Relaxed structures: La2CoCuC

In La2CoCuC, one Cu atom in 6 was replaced by Ag or Pt. All runs used one cell of 30 atoms, in which the atoms and the lattice relaxed.

La2CoCuC (P4/mmm), relaxed in r2SCAN+SOC:
{"group": "P4/mmm", "cell": {"a": 5.31, "c": 3.6}, "sites": [["C", "1b", 0, 0, 0.5], ["Co", "1a", 0, 0, 0], ["Cu", "1c", 0.5, 0.5, 0], ["La", "2e", 0, 0.5, 0.5]]}

La2CoCuC (P4/mmm), relaxed in HSE06:
{"group": "P4/mmm", "cell": {"a": 5.306, "c": 3.595}, "sites": [["C", "1b", 0, 0, 0.5], ["Co", "1a", 0, 0, 0], ["Cu", "1c", 0.5, 0.5, 0], ["La", "2e", 0, 0.5, 0.5]]}

Ag substituting for Cu in La2CoCuC (P4/mmm), 1 in 6, relaxed in r2SCAN:
{"group": "I4/mmm", "cell": {"a": 7.528, "c": 21.633}, "sites": [["Ag", "2a", 0, 0, 0], ["C", "4d", 0, 0.5, 0.25], ["C", "8g", 0, 0.5, 0.0833], ["Co", "4c", 0, 0.5, 0], ["Co", "8g", 0, 0.5, 0.1667], ["Cu", "2b", 0, 0, 0.5], ["Cu", "4e", 0, 0, 0.1662], ["Cu", "4e", 0, 0, 0.3314], ["La", "8f", 0.25, 0.25, 0.25], ["La", "16m", 0.2467, 0.2467, 0.4154]]}

Ag substituting for Cu in La2CoCuC (P4/mmm), 1 in 6, relaxed in PBEsol:
{"group": "I4/mmm", "cell": {"a": 7.413, "c": 21.55}, "sites": [["Ag", "2a", 0, 0, 0], ["C", "4d", 0, 0.5, 0.25], ["C", "8g", 0, 0.5, 0.0833], ["Co", "4c", 0, 0.5, 0], ["Co", "8g", 0, 0.5, 0.1667], ["Cu", "2b", 0, 0, 0.5], ["Cu", "4e", 0, 0, 0.1661], ["Cu", "4e", 0, 0, 0.3314], ["La", "8f", 0.25, 0.25, 0.25], ["La", "16m", 0.2466, 0.2466, 0.4154]]}

Ag substituting for Cu in La2CoCuC (P4/mmm), 1 in 6, relaxed in r2SCAN+SOC:
{"group": "I4/mmm", "cell": {"a": 7.527, "c": 21.631}, "sites": [["Ag", "2a", 0, 0, 0], ["C", "4d", 0, 0.5, 0.25], ["C", "8g", 0, 0.5, 0.0833], ["Co", "4c", 0, 0.5, 0], ["Co", "8g", 0, 0.5, 0.1667], ["Cu", "2b", 0, 0, 0.5], ["Cu", "4e", 0, 0, 0.1662], ["Cu", "4e", 0, 0, 0.3315], ["La", "8f", 0.25, 0.25, 0.25], ["La", "16m", 0.2467, 0.2467, 0.4154]]}

Ag substituting for Cu in La2CoCuC (P4/mmm), 1 in 6, relaxed in HSE06:
{"group": "I4/mmm", "cell": {"a": 7.521, "c": 21.6}, "sites": [["Ag", "2a", 0, 0, 0], ["C", "4d", 0, 0.5, 0.25], ["C", "8g", 0, 0.5, 0.0833], ["Co", "4c", 0, 0.5, 0], ["Co", "8g", 0, 0.5, 0.1667], ["Cu", "2b", 0, 0, 0.5], ["Cu", "4e", 0, 0, 0.166], ["Cu", "4e", 0, 0, 0.3319], ["La", "8f", 0.25, 0.25, 0.25], ["La", "16m", 0.2472, 0.2472, 0.4155]]}

Pt substituting for Cu in La2CoCuC (P4/mmm), 1 in 6, relaxed in r2SCAN:
{"group": "I4/mmm", "cell": {"a": 7.512, "c": 21.601}, "sites": [["C", "4d", 0, 0.5, 0.25], ["C", "8g", 0, 0.5, 0.0835], ["Co", "4c", 0, 0.5, 0], ["Co", "8g", 0, 0.5, 0.1668], ["Cu", "2b", 0, 0, 0.5], ["Cu", "4e", 0, 0, 0.1703], ["Cu", "4e", 0, 0, 0.3327], ["La", "8f", 0.25, 0.25, 0.25], ["La", "16m", 0.2473, 0.2473, 0.0823], ["Pt", "2a", 0, 0, 0]]}

Pt substituting for Cu in La2CoCuC (P4/mmm), 1 in 6, relaxed in PBEsol:
{"group": "I4/mmm", "cell": {"a": 7.399, "c": 21.512}, "sites": [["C", "4d", 0, 0.5, 0.25], ["C", "8g", 0, 0.5, 0.0835], ["Co", "4c", 0, 0.5, 0], ["Co", "8g", 0, 0.5, 0.1667], ["Cu", "2b", 0, 0, 0.5], ["Cu", "4e", 0, 0, 0.1697], ["Cu", "4e", 0, 0, 0.3328], ["La", "8f", 0.25, 0.25, 0.25], ["La", "16m", 0.2473, 0.2473, 0.0822], ["Pt", "2a", 0, 0, 0]]}

Pt substituting for Cu in La2CoCuC (P4/mmm), 1 in 6, relaxed in r2SCAN+SOC:
{"group": "I4/mmm", "cell": {"a": 7.51, "c": 21.6}, "sites": [["C", "4d", 0, 0.5, 0.25], ["C", "8g", 0, 0.5, 0.0835], ["Co", "4c", 0, 0.5, 0], ["Co", "8g", 0, 0.5, 0.1668], ["Cu", "2b", 0, 0, 0.5], ["Cu", "4e", 0, 0, 0.1704], ["Cu", "4e", 0, 0, 0.3326], ["La", "8f", 0.25, 0.25, 0.25], ["La", "16m", 0.2471, 0.2471, 0.0822], ["Pt", "2a", 0, 0, 0]]}

Pt substituting for Cu in La2CoCuC (P4/mmm), 1 in 6, relaxed in HSE06:
{"group": "I4/mmm", "cell": {"a": 7.504, "c": 21.572}, "sites": [["C", "4d", 0, 0.5, 0.25], ["C", "8g", 0, 0.5, 0.0834], ["Co", "4c", 0, 0.5, 0], ["Co", "8g", 0, 0.5, 0.1668], ["Cu", "2b", 0, 0, 0.5], ["Cu", "4e", 0, 0, 0.1702], ["Cu", "4e", 0, 0, 0.3329], ["La", "8f", 0.25, 0.25, 0.25], ["La", "16m", 0.2466, 0.2466, 0.0821], ["Pt", "2a", 0, 0, 0]]}
